Computed properties of Be2Cd2Sn3PbAs8 (C2)

Be2Cd2Sn3PbAs8 was derived from BeCdSn2As4 (I-4) by replacing 25% of the Sn by Pb in an ordered pattern.

Method
We optimised the atoms and lattice with plane-wave r2SCAN in VASP, keeping the symmetry. We then ran the hybrid HSE06 (VASP) on the result. For comparison we relaxed it with PBEsol (VASP) and the machine-learned potential PET-OMAD-S.

Computing times, on virtual CPUs of a shared Intel Xeon server
Method | k-points | One run
r2SCAN (VASP) | 5×5×4 | 3.1 min on 8 CPUs
PBEsol (VASP) | 5×5×4 | 3.6 min on 4 CPUs
HSE06 (VASP) | 6×6×4 | 59 min on 16 CPUs
PET-OMAD-S | n/a | under 1 s on 1 CPU
One run is the wall time to compute the 16-atom cell from scratch, at fixed geometry with those k-points, plus any analysis of its bands, orbitals and charges, which differs between methods. HSE06 (VASP) takes its exact exchange from every second k-point along each axis.

Spin-orbit coupling is left out of the properties listed below, though the crystal holds Pb.

Structure
The crystal is monoclinic, C2 (No. 5), with a = 8.304 Å, b = 11.824 Å, c = 8.307 Å, β = 90.0°. Its sites are Be 2a (0, 0.0004, 0), 2b (0, 0.4998, 1/2); As 4c (0.499, 0.1170, 0.283), 4c (0.003, 0.1152, 0.775), 4c (0.217, 0.8812, 0.001), 4c (0.225, 0.3865, 0.501); Cd 4c (0.248, 0.2501, 0.251); Pb 2a (0, 0.4993, 0); Sn 2b (0, 0.0006, 1/2), 4c (0.252, 0.2500, 0.747). Be has 4 As at 2.27 to 2.31 Å; Cd has 4 As at 2.62 to 2.63 Å; Sn has 4 As at 2.61 to 2.66 Å.

Properties
Band gap (eV): r2SCAN gives 0.00, HSE06 gives 0.27, PBEsol gives 0.00
Formation energy (eV/atom): r2SCAN gives −0.176, PBEsol gives −0.065, PET-OMAD-S gives −0.067
Volume per atom (Å³): r2SCAN gives 25.49, PBEsol gives 25.12, PET-OMAD-S gives 25.05
Bulk modulus (GPa): PET-OMAD-S gives 56

It has no band gap in r2SCAN.

Stability
At 0 K, PET-OMAD-S finds no imaginary vibration at the zone centre.